Relaxed structures: GeSi3O8

One point defect at a time was put into GeSi3O8: O vacancy (site 1 of 3); Si vacancy (site 2 of 2). The perfect cell has 36 atoms. Its lattice was held, and the atoms relaxed.

A neutral O vacancy (site 1 of 3) in GeSi3O8 (C2/m), 36-atom cell, relaxed in PBEsol (VASP):
35
Lattice="2.0556 -4.5822 -4.2553 -5.0771 0.0174 -4.2553 2.939 4.618 -4.2553" pbc="T T T"
O -1.161 0.731 -9.767
O 1.352 0.713 -9.378
O -0.041 -1.51 -9.338
Ge -1.515 -2.257 -8.506
Si -0.004 0.056 -8.491
Si -2.126 4.621 -8.493
O 3.61 -0.632 -7.662
O -0.055 1.612 -7.687
O -2.988 -3.019 -7.627
O -1.447 -0.622 -7.615
O 1.08 -0.691 -7.227
O -1.001 3.91 -7.231
O -0.421 -2.966 -7.121
O -2.514 1.629 -7.127
O 2.493 1.574 -7.141
Si 3.833 2.254 -6.45
Si -0.465 -4.567 -6.363
Si 1.005 -2.272 -6.351
Si 2.479 0.037 -6.394
Si -2.544 0.064 -6.39
Si -1.053 2.336 -6.394
O 2.443 -1.575 -5.606
O 0.361 3.038 -5.6
O 0.969 -3.871 -5.517
O -1.125 0.751 -5.533
O -0.033 -1.53 -5.084
O -3.629 0.628 -5.072
O 2.986 3.042 -5.081
O 1.388 0.629 -5.05
Ge -1.875 -2.035 -4.691
Ge 1.457 2.302 -4.251
Si -0.049 0.003 -4.25
O -1.434 -0.624 -3.406
O -0.008 1.542 -3.383
O 1.165 -0.771 -2.883

A neutral Si vacancy (site 2 of 2) in GeSi3O8 (C2/m), 36-atom cell, spin-polarized, relaxed in PBEsol (VASP):
{"group": "P-1", "cell": {"a": 6.583, "b": 6.625, "c": 6.933, "alpha": 85.92, "beta": 86.25, "gamma": 79.98}, "sites": [["Ge", "1e", 0.5, 0.5, 0], ["Ge", "2i", 0.159, 0.1549, 0.6815], ["O", "2i", 0.0583, 0.7313, 0.8945], ["O", "2i", 0.0869, 0.2867, 0.4285], ["O", "2i", 0.0992, 0.879, 0.2397], ["O", "2i", 0.1202, 0.4181, 0.774], ["O", "2i", 0.2167, 0.901, 0.566], ["O", "2i", 0.2474, 0.4449, 0.1104], ["O", "2i", 0.2621, 0.0395, 0.9051], ["O", "2i", 0.2827, 0.5831, 0.4381], ["O", "2i", 0.3843, 0.0792, 0.2357], ["O", "2i", 0.4179, 0.2168, 0.5593], ["O", "2i", 0.4232, 0.6193, 0.7588], ["O", "2i", 0.4544, 0.7584, 0.1092], ["Si", "1c", 0, 0.5, 0], ["Si", "1d", 0.5, 0, 0], ["Si", "2i", 0.165, 0.6618, 0.6689], ["Si", "2i", 0.3311, 0.3306, 0.3372], ["Si", "2i", 0.3359, 0.8314, 0.3368]]}
